Relaxed structures: CdGeIn2O5

In CdGeIn2O5, every Cd atom was replaced by Mg or Zn. Each began in the structure of CdGeIn2O5, and the atoms and the lattice relaxed within its symmetry.

CdGeIn2O5 (P3m1), unstable to distortion according to a learned potential, relaxed in rev-vdW-DF2 (VASP):
{"group": "P3m1", "cell": {"a": 3.358, "c": 12.516}, "sites": [["Cd", "1c", "2/3", "1/3", 0.8894], ["Ge", "1a", 0, 0, 0.1085], ["In", "1b", "1/3", "2/3", 0.3373], ["In", "1b", "1/3", "2/3", 0.6631], ["O", "1a", 0, 0, 0.4002], ["O", "1a", 0, 0, 0.7807], ["O", "1b", "1/3", "2/3", 0.9998], ["O", "1c", "2/3", "1/3", 0.2204], ["O", "1c", "2/3", "1/3", 0.6005]]}

CdGeIn2O5 (P3m1), unstable to distortion according to a learned potential, relaxed in LDA (GPAW):
{"group": "P3m1", "cell": {"a": 3.295, "c": 12.205}, "sites": [["Cd", "1c", "2/3", "1/3", 0.8893], ["Ge", "1a", 0, 0, 0.1081], ["In", "1b", "1/3", "2/3", 0.3375], ["In", "1b", "1/3", "2/3", 0.6631], ["O", "1a", 0, 0, 0.4006], ["O", "1a", 0, 0, 0.7814], ["O", "1b", "1/3", "2/3", 0.999], ["O", "1c", "2/3", "1/3", 0.2204], ["O", "1c", "2/3", "1/3", 0.6005]]}

MgGeIn2O5 (P3m1), unstable to distortion according to a learned potential, relaxed in rev-vdW-DF2 (VASP):
{"group": "P3m1", "cell": {"a": 3.289, "c": 12.34}, "sites": [["Ge", "1a", 0, 0, 0.0995], ["In", "1b", "1/3", "2/3", 0.3352], ["In", "1b", "1/3", "2/3", 0.6741], ["Mg", "1c", "2/3", "1/3", 0.8895], ["O", "1a", 0, 0, 0.4026], ["O", "1a", 0, 0, 0.798], ["O", "1b", "1/3", "2/3", 0.9798], ["O", "1c", "2/3", "1/3", 0.2145], ["O", "1c", "2/3", "1/3", 0.6069]]}

MgGeIn2O5 (P3m1), unstable to distortion according to a learned potential, relaxed in LDA (GPAW):
{"group": "P3m1", "cell": {"a": 3.232, "c": 12.079}, "sites": [["Ge", "1a", 0, 0, 0.0998], ["In", "1b", "1/3", "2/3", 0.3356], ["In", "1b", "1/3", "2/3", 0.6735], ["Mg", "1c", "2/3", "1/3", 0.8892], ["O", "1a", 0, 0, 0.4027], ["O", "1a", 0, 0, 0.797], ["O", "1b", "1/3", "2/3", 0.9805], ["O", "1c", "2/3", "1/3", 0.215], ["O", "1c", "2/3", "1/3", 0.6066]]}

ZnGeIn2O5 (P3m1), unstable to distortion according to a learned potential, relaxed in rev-vdW-DF2 (VASP):
{"group": "P3m1", "cell": {"a": 3.303, "c": 12.265}, "sites": [["Ge", "1a", 0, 0, 0.0986], ["In", "1b", "1/3", "2/3", 0.335], ["In", "1b", "1/3", "2/3", 0.6739], ["O", "1a", 0, 0, 0.402], ["O", "1a", 0, 0, 0.7968], ["O", "1b", "1/3", "2/3", 0.9828], ["O", "1c", "2/3", "1/3", 0.2141], ["O", "1c", "2/3", "1/3", 0.607], ["Zn", "1c", "2/3", "1/3", 0.8897]]}

ZnGeIn2O5 (P3m1), unstable to distortion according to a learned potential, relaxed in LDA (GPAW):
{"group": "P3m1", "cell": {"a": 3.239, "c": 11.981}, "sites": [["Ge", "1a", 0, 0, 0.0979], ["In", "1b", "1/3", "2/3", 0.3351], ["In", "1b", "1/3", "2/3", 0.6745], ["O", "1a", 0, 0, 0.4024], ["O", "1a", 0, 0, 0.7979], ["O", "1b", "1/3", "2/3", 0.9813], ["O", "1c", "2/3", "1/3", 0.2138], ["O", "1c", "2/3", "1/3", 0.6073], ["Zn", "1c", "2/3", "1/3", 0.8898]]}

MgGeIn2O5 (P3m1), held on the lattice of CdGeIn2O5, relaxed in r2SCAN+rVV10 (VASP):
{"group": "P3m1", "cell": {"a": 3.336, "c": 12.354}, "sites": [["Ge", "1a", 0, 0, 0.0982], ["In", "1b", "1/3", "2/3", 0.33], ["In", "1b", "1/3", "2/3", 0.6788], ["Mg", "1c", "2/3", "1/3", 0.8913], ["O", "1a", 0, 0, 0.3926], ["O", "1a", 0, 0, 0.8006], ["O", "1b", "1/3", "2/3", 0.9806], ["O", "1c", "2/3", "1/3", 0.2115], ["O", "1c", "2/3", "1/3", 0.6164]]}

MgGeIn2O5 (P3m1), held on the lattice of CdGeIn2O5, relaxed in rev-vdW-DF2 (VASP):
{"group": "P3m1", "cell": {"a": 3.358, "c": 12.516}, "sites": [["Ge", "1a", 0, 0, 0.0975], ["In", "1b", "1/3", "2/3", 0.3276], ["In", "1b", "1/3", "2/3", 0.6809], ["Mg", "1c", "2/3", "1/3", 0.8922], ["O", "1a", 0, 0, 0.3906], ["O", "1a", 0, 0, 0.8025], ["O", "1b", "1/3", "2/3", 0.9812], ["O", "1c", "2/3", "1/3", 0.2093], ["O", "1c", "2/3", "1/3", 0.6182]]}

MgGeIn2O5 (P3m1), held on the lattice of CdGeIn2O5, relaxed in LDA (GPAW):
{"group": "P3m1", "cell": {"a": 3.295, "c": 12.206}, "sites": [["Ge", "1a", 0, 0, 0.0981], ["In", "1b", "1/3", "2/3", 0.3285], ["In", "1b", "1/3", "2/3", 0.6799], ["Mg", "1c", "2/3", "1/3", 0.8918], ["O", "1a", 0, 0, 0.3914], ["O", "1a", 0, 0, 0.8012], ["O", "1b", "1/3", "2/3", 0.9818], ["O", "1c", "2/3", "1/3", 0.21], ["O", "1c", "2/3", "1/3", 0.6172]]}
